Computed properties of Zr4NbCN4 (R3m)

Zr4NbCN4 was modelled from Ti4NbCN4 (R3m; itself made from TiN by substitution) by replacing Ti by Zr.

How was it computed?
The geometry is from r2SCAN (VASP, 520 eV cutoff) under symmetry constraints. Values from PBEsol (VASP) and the machine-learned potential MACE-MPA-0 follow a separate relaxation.

Computing times, on virtual CPUs of a shared AMD EPYC server
Method | k-points | One run
r2SCAN (VASP) | 12×12×12 | 2.7 min on 16 CPUs
PBEsol (VASP) | 12×12×12 | 2.6 min on 12 CPUs
MACE-MPA-0 | n/a | under 1 s on 1 CPU
One run is the wall time to compute the 10-atom cell from scratch, at fixed geometry with those k-points, plus any analysis of its bands, orbitals and charges, which differs between methods.

The formation energy's elemental references include diamond-cubic C. The density of states is a broadened average over interpolated bands, and can be 20% or more from the value at the Fermi level itself.

Where are the atoms?
The crystal is trigonal (R3m). Its primitive cell in extended XYZ format, in Å:
10
Lattice="-3.2403 0 0 1.6201 -2.8061 0 1.6201 0.9354 13.1768" pbc="T T T"
C 0 -1.871 1.363
N 0 0 11.805
N 0 -1.871 9.166
N -1.62 -0.935 6.541
N 0 0 4.067
Zr 0 0 0.018
Zr 1.62 -0.935 10.503
Zr 0 0 7.823
Zr -1.62 -0.935 2.694
Nb 0 -1.871 5.315

What does the calculation predict?
Property | r2SCAN | PBEsol | MACE-MPA-0
Formation energy (eV/atom) | −1.659 | −1.626 | −1.445
Volume per atom (Å³) | 11.98 | 11.71 | 12.13
Bulk modulus (GPa) | n/a | n/a | 266
Density of states at E_F (states/eV per atom) | 0.32 | 0.32 | n/a

It has no band gap in r2SCAN, and the states at the Fermi level are mainly Zr d and Nb d.

What is known of its stability?
At 0 K, MACE-MPA-0 finds it unstable, with imaginary vibration in a supercell of 40 atoms (down to 31i cm⁻¹).